Relaxed structures: Sc3GaN4

Shear strain was applied to Sc3GaN4 between [100] and [001]. The strain is the decrease of the right angle between them, in hundredths of a radian. Indices refer to the conventional cell of the ordered crystal (P4/mmm). On the cubic axes of the simpler crystal in which Sc and Ga aren't told apart, [001] is of the type <100> and [100] is of the type <110>. Only the atoms relaxed in the strained cells.

Sc3GaN4 (P4/mmm), relaxed in r2SCAN:
{"group": "P4/mmm", "cell": {"a": 3.151, "c": 8.835}, "sites": [["Ga", "1d", 0.5, 0.5, 0.5], ["N", "1a", 0, 0, 0], ["N", "1b", 0, 0, 0.5], ["N", "2h", 0.5, 0.5, 0.2566], ["Sc", "1c", 0.5, 0.5, 0], ["Sc", "2g", 0, 0, 0.2574]]}

Sc3GaN4 (P4/mmm), relaxed in PBEsol:
{"group": "P4/mmm", "cell": {"a": 3.131, "c": 8.805}, "sites": [["Ga", "1d", 0.5, 0.5, 0.5], ["N", "1a", 0, 0, 0], ["N", "1b", 0, 0, 0.5], ["N", "2h", 0.5, 0.5, 0.2549], ["Sc", "1c", 0.5, 0.5, 0], ["Sc", "2g", 0, 0, 0.2563]]}

Sc3GaN4 (P4/mmm), +1.2% shear strain between [100] and [001], relaxed in r2SCAN:
{"group": "P2/m", "cell": {"a": 3.151, "b": 3.151, "c": 8.836, "beta": 90.69}, "sites": [["Ga", "1h", 0.5, 0.5, 0.5], ["N", "1a", 0, 0, 0], ["N", "1c", 0, 0, 0.5], ["N", "2n", 0.4999, 0.5, 0.2566], ["Sc", "1e", 0.5, 0.5, 0], ["Sc", "2m", 0.0016, 0, 0.2574]]}

Sc3GaN4 (P4/mmm), +1.2% shear strain between [100] and [001], relaxed in PBEsol:
{"group": "P2/m", "cell": {"a": 3.131, "b": 3.131, "c": 8.805, "beta": 90.69}, "sites": [["Ga", "1h", 0.5, 0.5, 0.5], ["N", "1a", 0, 0, 0], ["N", "1c", 0, 0, 0.5], ["N", "2n", 0.4999, 0.5, 0.7451], ["Sc", "1e", 0.5, 0.5, 0], ["Sc", "2m", 0.002, 0, 0.2563]]}

Sc3GaN4 (P4/mmm), +2.4% shear strain between [100] and [001], relaxed in r2SCAN:
{"group": "P2/m", "cell": {"a": 3.151, "b": 3.151, "c": 8.836, "beta": 91.38}, "sites": [["Ga", "1h", 0.5, 0.5, 0.5], ["N", "1a", 0, 0, 0], ["N", "1c", 0, 0, 0.5], ["N", "2n", 0.4998, 0.5, 0.2566], ["Sc", "1e", 0.5, 0.5, 0], ["Sc", "2m", 0.0032, 0, 0.2574]]}

Sc3GaN4 (P4/mmm), +2.4% shear strain between [100] and [001], relaxed in PBEsol:
{"group": "P2/m", "cell": {"a": 3.131, "b": 3.131, "c": 8.805, "beta": 91.38}, "sites": [["Ga", "1h", 0.5, 0.5, 0.5], ["N", "1a", 0, 0, 0], ["N", "1c", 0, 0, 0.5], ["N", "2n", 0.4997, 0.5, 0.7451], ["Sc", "1e", 0.5, 0.5, 0], ["Sc", "2m", 0.0041, 0, 0.2563]]}

Sc3GaN4 (P4/mmm), +3.6% shear strain between [100] and [001], relaxed in r2SCAN:
{"group": "P2/m", "cell": {"a": 3.151, "b": 3.151, "c": 8.837, "beta": 92.06}, "sites": [["Ga", "1h", 0.5, 0.5, 0.5], ["N", "1a", 0, 0, 0], ["N", "1c", 0, 0, 0.5], ["N", "2n", 0.4996, 0.5, 0.2566], ["Sc", "1e", 0.5, 0.5, 0], ["Sc", "2m", 0.0048, 0, 0.2574]]}

Sc3GaN4 (P4/mmm), +3.6% shear strain between [100] and [001], relaxed in PBEsol:
{"group": "P2/m", "cell": {"a": 3.131, "b": 3.131, "c": 8.806, "beta": 92.06}, "sites": [["Ga", "1h", 0.5, 0.5, 0.5], ["N", "1a", 0, 0, 0], ["N", "1c", 0, 0, 0.5], ["N", "2n", 0.4996, 0.5, 0.7451], ["Sc", "1e", 0.5, 0.5, 0], ["Sc", "2m", 0.0061, 0, 0.2563]]}
